Relaxed structures: Zr5Sn4

In Zr5Sn4, one Zr atom in 20 (7-fold site) was replaced by Ti, Nb or Hf. All runs used one cell of 36 atoms, in which the atoms and the lattice relaxed.

Zr5Sn4 (P63/mcm), relaxed in r2SCAN:
{"group": "P6_3/mcm", "cell": {"a": 8.814, "c": 5.972}, "sites": [["Sn", "2b", 0, 0, 0], ["Sn", "6g", 0, 0.3874, 0.75], ["Zr", "4d", "1/3", "2/3", 0], ["Zr", "6g", 0, 0.2793, 0.25]]}

Zr5Sn4 (P63/mcm), relaxed in PBEsol:
{"group": "P6_3/mcm", "cell": {"a": 8.726, "c": 5.909}, "sites": [["Sn", "2b", 0, 0, 0], ["Sn", "6g", 0, 0.3859, 0.75], ["Zr", "4d", "1/3", "2/3", 0], ["Zr", "6g", 0, 0.2806, 0.25]]}

Zr5Sn4 (P63/mcm), relaxed in HSE06:
{"group": "P6_3/mcm", "cell": {"a": 8.781, "c": 5.953}, "sites": [["Sn", "2b", 0, 0, 0], ["Sn", "6g", 0, 0.3877, 0.75], ["Zr", "4d", "1/3", "2/3", 0], ["Zr", "6g", 0, 0.2791, 0.25]]}

Ti substituting for Zr (7-fold site) in Zr5Sn4 (P63/mcm), 1 in 20, relaxed in r2SCAN:
{"group": "Amm2", "cell": {"a": 11.927, "b": 15.25, "c": 8.778}, "sites": [["Sn", "2a", 0, 0, 0.6135], ["Sn", "2b", 0.5, 0, 0.6049], ["Sn", "4c", 0.1249, 0, 0.0001], ["Sn", "4c", 0.2531, 0, 0.388], ["Sn", "4c", 0.3783, 0, 0.0078], ["Sn", "4d", 0, 0.1935, 0.1935], ["Sn", "4e", 0.5, 0.1907, 0.1929], ["Sn", "8f", 0.2501, 0.1935, 0.8059], ["Ti", "2b", 0.5, 0, 0.2814], ["Zr", "2a", 0, 0, 0.2801], ["Zr", "4c", 0.2525, 0, 0.7236], ["Zr", "4d", 0, 0.1399, 0.8601], ["Zr", "4e", 0.5, 0.1391, 0.8556], ["Zr", "8f", 0.1253, 0.1663, 0.4998], ["Zr", "8f", 0.2494, 0.1397, 0.1395], ["Zr", "8f", 0.3756, 0.1672, 0.499]]}

Ti substituting for Zr (7-fold site) in Zr5Sn4 (P63/mcm), 1 in 20, relaxed in PBEsol:
{"group": "Amm2", "cell": {"a": 11.801, "b": 15.094, "c": 8.691}, "sites": [["Sn", "2a", 0, 0, 0.615], ["Sn", "2b", 0.5, 0, 0.6063], ["Sn", "4c", 0.1249, 0, 0.0002], ["Sn", "4c", 0.2532, 0, 0.3864], ["Sn", "4c", 0.378, 0, 0.0074], ["Sn", "4d", 0, 0.1928, 0.1928], ["Sn", "4e", 0.5, 0.1898, 0.1923], ["Sn", "8f", 0.2501, 0.1928, 0.8067], ["Ti", "2b", 0.5, 0, 0.2826], ["Zr", "2a", 0, 0, 0.2814], ["Zr", "4c", 0.2524, 0, 0.7222], ["Zr", "4d", 0, 0.1406, 0.8596], ["Zr", "4e", 0.5, 0.1398, 0.8551], ["Zr", "8f", 0.1253, 0.1664, 0.4998], ["Zr", "8f", 0.2494, 0.1404, 0.1401], ["Zr", "8f", 0.3756, 0.1672, 0.4991]]}

Ti substituting for Zr (7-fold site) in Zr5Sn4 (P63/mcm), 1 in 20, relaxed in HSE06:
{"group": "Amm2", "cell": {"a": 11.889, "b": 15.193, "c": 8.74}, "sites": [["Sn", "2a", 0, 0, 0.6133], ["Sn", "2b", 0.5, 0, 0.6041], ["Sn", "4c", 0.1249, 0, 0.0002], ["Sn", "4c", 0.2531, 0, 0.3882], ["Sn", "4c", 0.3782, 0, 0.0081], ["Sn", "4d", 0, 0.1937, 0.1937], ["Sn", "4e", 0.5, 0.1909, 0.1929], ["Sn", "8f", 0.2501, 0.1936, 0.8058], ["Ti", "2b", 0.5, 0, 0.2805], ["Zr", "2a", 0, 0, 0.28], ["Zr", "4c", 0.2527, 0, 0.7241], ["Zr", "4d", 0, 0.1398, 0.8604], ["Zr", "4e", 0.5, 0.1389, 0.8555], ["Zr", "8f", 0.1253, 0.1663, 0.4998], ["Zr", "8f", 0.2492, 0.1397, 0.1394], ["Zr", "8f", 0.3755, 0.1671, 0.4989]]}

Nb substituting for Zr (7-fold site) in Zr5Sn4 (P63/mcm), 1 in 20, relaxed in r2SCAN:
{"group": "Amm2", "cell": {"a": 11.915, "b": 15.245, "c": 8.786}, "sites": [["Nb", "2b", 0.5, 0, 0.2827], ["Sn", "2a", 0, 0, 0.6139], ["Sn", "2b", 0.5, 0, 0.6085], ["Sn", "4c", 0.1249, 0, 0.0006], ["Sn", "4c", 0.2532, 0, 0.3879], ["Sn", "4c", 0.3779, 0, 0.0064], ["Sn", "4d", 0, 0.1937, 0.1934], ["Sn", "4e", 0.5, 0.191, 0.1925], ["Sn", "8f", 0.2499, 0.1937, 0.806], ["Zr", "2a", 0, 0, 0.2805], ["Zr", "4c", 0.2519, 0, 0.7234], ["Zr", "4d", 0, 0.1399, 0.8603], ["Zr", "4e", 0.5, 0.1399, 0.8559], ["Zr", "8f", 0.1257, 0.1664, 0.4999], ["Zr", "8f", 0.2495, 0.1401, 0.1388], ["Zr", "8f", 0.376, 0.1664, 0.4987]]}

Nb substituting for Zr (7-fold site) in Zr5Sn4 (P63/mcm), 1 in 20, relaxed in PBEsol:
{"group": "Amm2", "cell": {"a": 11.791, "b": 15.091, "c": 8.699}, "sites": [["Nb", "2b", 0.5, 0, 0.2832], ["Sn", "2a", 0, 0, 0.6154], ["Sn", "2b", 0.5, 0, 0.6097], ["Sn", "4c", 0.1249, 0, 0.0007], ["Sn", "4c", 0.2532, 0, 0.3864], ["Sn", "4c", 0.3776, 0, 0.0057], ["Sn", "4d", 0, 0.1929, 0.1928], ["Sn", "4e", 0.5, 0.1902, 0.1919], ["Sn", "8f", 0.2499, 0.1929, 0.8068], ["Zr", "2a", 0, 0, 0.2818], ["Zr", "4c", 0.2518, 0, 0.722], ["Zr", "4d", 0, 0.1405, 0.8598], ["Zr", "4e", 0.5, 0.1405, 0.8553], ["Zr", "8f", 0.1256, 0.1664, 0.4999], ["Zr", "8f", 0.2495, 0.1407, 0.1397], ["Zr", "8f", 0.376, 0.1664, 0.4988]]}

Nb substituting for Zr (7-fold site) in Zr5Sn4 (P63/mcm), 1 in 20, relaxed in HSE06:
{"group": "Amm2", "cell": {"a": 11.875, "b": 15.186, "c": 8.751}, "sites": [["Nb", "2b", 0.5, 0, 0.2826], ["Sn", "2a", 0, 0, 0.6136], ["Sn", "2b", 0.5, 0, 0.6082], ["Sn", "4c", 0.1249, 0, 0.0006], ["Sn", "4c", 0.2533, 0, 0.3882], ["Sn", "4c", 0.3779, 0, 0.0067], ["Sn", "4d", 0, 0.1938, 0.1936], ["Sn", "4e", 0.5, 0.1911, 0.1927], ["Sn", "8f", 0.2499, 0.1939, 0.8058], ["Zr", "2a", 0, 0, 0.2803], ["Zr", "4c", 0.2522, 0, 0.7238], ["Zr", "4d", 0, 0.1398, 0.8604], ["Zr", "4e", 0.5, 0.1397, 0.8559], ["Zr", "8f", 0.1257, 0.1664, 0.4999], ["Zr", "8f", 0.2494, 0.1401, 0.1386], ["Zr", "8f", 0.3761, 0.1664, 0.4987]]}

Hf substituting for Zr (7-fold site) in Zr5Sn4 (P63/mcm), 1 in 20, relaxed in r2SCAN:
{"group": "Amm2", "cell": {"a": 11.936, "b": 15.26, "c": 8.81}, "sites": [["Hf", "2b", 0.5, 0, 0.2813], ["Sn", "2a", 0, 0, 0.6128], ["Sn", "2b", 0.5, 0, 0.6121], ["Sn", "4c", 0.125, 0, 0], ["Sn", "4c", 0.2504, 0, 0.3879], ["Sn", "4c", 0.3759, 0, 0.001], ["Sn", "4d", 0, 0.1936, 0.1936], ["Sn", "4e", 0.5, 0.1931, 0.1933], ["Sn", "8f", 0.25, 0.1937, 0.8061], ["Zr", "2a", 0, 0, 0.2796], ["Zr", "4c", 0.2505, 0, 0.7214], ["Zr", "4d", 0, 0.1398, 0.8602], ["Zr", "4e", 0.5, 0.1399, 0.8591], ["Zr", "8f", 0.125, 0.1666, 0.5], ["Zr", "8f", 0.2503, 0.1394, 0.1398], ["Zr", "8f", 0.3752, 0.1666, 0.4994]]}

Hf substituting for Zr (7-fold site) in Zr5Sn4 (P63/mcm), 1 in 20, relaxed in PBEsol:
{"group": "Amm2", "cell": {"a": 11.812, "b": 15.107, "c": 8.722}, "sites": [["Hf", "2a", 0, 0, 0.2827], ["Sn", "2a", 0, 0, 0.614], ["Sn", "2b", 0.5, 0, 0.6142], ["Sn", "4c", 0.1242, 0, 0.0009], ["Sn", "4c", 0.2498, 0, 0.3864], ["Sn", "4c", 0.3751, 0, 0], ["Sn", "4d", 0, 0.1924, 0.1925], ["Sn", "4e", 0.5, 0.1928, 0.1928], ["Sn", "8f", 0.25, 0.193, 0.8069], ["Zr", "2b", 0.5, 0, 0.2808], ["Zr", "4c", 0.2496, 0, 0.7201], ["Zr", "4d", 0, 0.1405, 0.8587], ["Zr", "4e", 0.5, 0.1404, 0.8595], ["Zr", "8f", 0.1248, 0.1666, 0.4995], ["Zr", "8f", 0.2498, 0.1401, 0.1403], ["Zr", "8f", 0.375, 0.1667, 0.5]]}

Hf substituting for Zr (7-fold site) in Zr5Sn4 (P63/mcm), 1 in 20, relaxed in HSE06:
{"group": "Amm2", "cell": {"a": 11.9, "b": 15.204, "c": 8.779}, "sites": [["Hf", "2a", 0, 0, 0.281], ["Sn", "2a", 0, 0, 0.6123], ["Sn", "2b", 0.5, 0, 0.6124], ["Sn", "4c", 0.1243, 0, 0.0005], ["Sn", "4c", 0.25, 0, 0.3882], ["Sn", "4c", 0.375, 0, 0], ["Sn", "4d", 0, 0.1935, 0.1935], ["Sn", "4e", 0.5, 0.1937, 0.1937], ["Sn", "8f", 0.25, 0.1939, 0.806], ["Zr", "2b", 0.5, 0, 0.2792], ["Zr", "4c", 0.2496, 0, 0.7214], ["Zr", "4d", 0, 0.1397, 0.8595], ["Zr", "4e", 0.5, 0.1396, 0.8603], ["Zr", "8f", 0.1249, 0.1666, 0.4995], ["Zr", "8f", 0.2497, 0.1393, 0.1397], ["Zr", "8f", 0.375, 0.1667, 0.5]]}
